Ti3Rh2Cu2Al (Pmm2)

This crystal was modelled from Ti3Co2Cu2Al (Pmm2; itself made from TiCu by substitution) by replacing Co by Rh.

Structure relaxed by PBEsol in the program VASP. Also run on that structure: r2SCAN (VASP). Relaxed separately: the machine-learned potential PET-OMat-S.

Computing times, on virtual CPUs of a shared Intel Xeon server
Method | k-points | One run
PBEsol (VASP) | 8×8×6 | 3 min on 2 CPUs
r2SCAN (VASP) | 8×8×6 | 6.6 min on 4 CPUs
PET-OMat-S | n/a | under 1 s on 1 CPU
One run is the wall time to compute the 8-atom cell from scratch, at fixed geometry with those k-points, plus any analysis of its bands, orbitals and charges, which differs between methods.

The density of states is a broadened average over interpolated bands, and can be 20% or more from the value at the Fermi level itself.

Method | Formation energy (eV/atom) | Volume per atom (Å³) | Bulk modulus (GPa) | Density of states at E_F (states/eV per atom)
PBEsol | −0.378 | 14.22 | n/a | 0.87
PET-OMat-S | −0.396 | 14.74 | 136 | n/a
r2SCAN | n/a | n/a | n/a | 0.79

It has no band gap in PBEsol, and the states at the Fermi level are mainly Ti d and Rh d.

At 0 K, PET-OMat-S finds no imaginary vibration in a supercell of 64 atoms.

The crystal is orthorhombic (Pmm2). Its primitive cell in fractional coordinates:
a, b, c = 4.361, 4.28, 6.094 Å; α, β, γ = 90°, 90°, 90°
Al 0.5 0 0.3502
Ti 0.5 0.5 0.6558
Ti 0 0.5 0.3484
Ti 0 0 0.6413
Rh 0 0.5 0.8463
Rh 0 0 0.1398
Cu 0.5 0.5 0.1178
Cu 0.5 0 0.9003